Relaxed structures: VB2

In VB2, every B atom was replaced by C, P or Ga. Each began in the structure of VB2, and the atoms and the lattice relaxed within its symmetry.

VP2 (P6/mmm), unstable to distortion according to a learned potential, relaxed in PBEsol (VASP):
{"group": "P6/mmm", "cell": {"a": 4.222, "c": 2.444}, "sites": [["P", "2d", "1/3", "2/3", 0.5], ["V", "1a", 0, 0, 0]]}

VGa2 (P6/mmm), relaxed in PBEsol (VASP):
{"group": "P6/mmm", "cell": {"a": 4.324, "c": 2.617}, "sites": [["Ga", "2d", "1/3", "2/3", 0.5], ["V", "1a", 0, 0, 0]]}

VGa2 (P6/mmm), relaxed in PBE (GPAW):
{"group": "P6/mmm", "cell": {"a": 4.41, "c": 2.656}, "sites": [["Ga", "2d", "1/3", "2/3", 0.5], ["V", "1a", 0, 0, 0]]}

VGa2 (P6/mmm), relaxed in r2SCAN (VASP):
{"group": "P6/mmm", "cell": {"a": 4.345, "c": 2.625}, "sites": [["Ga", "2d", "1/3", "2/3", 0.5], ["V", "1a", 0, 0, 0]]}

VC2 (P6/mmm), held on the lattice of VB2, spin-polarized, relaxed in PBEsol (VASP):
{"group": "P6/mmm", "cell": {"a": 2.983, "c": 2.988}, "sites": [["C", "2d", "1/3", "2/3", 0.5], ["V", "1a", 0, 0, 0]]}
